Crystal record: TaNb3As4O20 (Pm)

This crystal was built from TaAsO5 (Pnma) by replacing 75% of the Ta by Nb in an ordered pattern.

PBE: plane-wave DFT (VASP), gave the structure
HSE06@PBE: hybrid DFT (GPAW), at the PBE geometry
SevenNet-0+D3(BJ): machine-learned potential, relaxed for itself

Computing times, on virtual CPUs of a shared server
Method | k-points | One run
PBE (VASP) | 4×3×2 | not given
HSE06@PBE (GPAW) | 2×2×1 | 2 min on 8 CPUs
SevenNet-0+D3(BJ) | n/a | under 1 s on 1 CPU
One run is the wall time to compute the 28-atom cell from scratch, at fixed geometry with those k-points, plus any analysis of its bands, orbitals and charges, which differs between methods.

Monoclinic, Pm (No. 6), with a = 6.945 Å, b = 5.567 Å, c = 11.792 Å, β = 90.0°
O 1a (0.017, 0, 0.7959), 1b (0.983, 1/2, 0.2037), 1b (0.519, 1/2, 0.7039), 1a (0.484, 0, 0.2966), 2c (0.347, 0.247, 0.8774), 2c (0.654, 0.252, 0.1229), 2c (0.847, 0.253, 0.6219), 2c (0.154, 0.247, 0.3771), 1a (0.189, 0, 0.5856), 1b (0.811, 1/2, 0.4139), 1b (0.689, 1/2, 0.9145), 1a (0.311, 0, 0.0865), 2c (0.000, 0.249, 0.9997), 2c (0.500, 0.250, 0.5001)
As 1a (0.527, 0, 0.1541), 1b (0.471, 1/2, 0.8464), 1b (0.028, 1/2, 0.3463), 1a (0.972, 0, 0.6535)
Nb 1a (0.158, 0, 0.9415), 1b (0.660, 1/2, 0.5588), 1a (0.340, 0, 0.4415)
Ta 1b (0.838, 1/2, 0.0592)

Property | PBE | HSE06@PBE | SevenNet-0+D3(BJ)
Band gap (eV) | 2.47 | 4.41 | n/a
Formation energy (eV/atom) | −1.975 | n/a | −1.913
Volume per atom (Å³) | 16.28 | n/a | 16.24

In PBE the gap is nearly direct; the valence edge is mainly O p; the conduction edge is mainly Nb d.

At 0 K, SevenNet-0+D3(BJ) finds it unstable, with imaginary vibration at the zone centre (down to 68i cm⁻¹).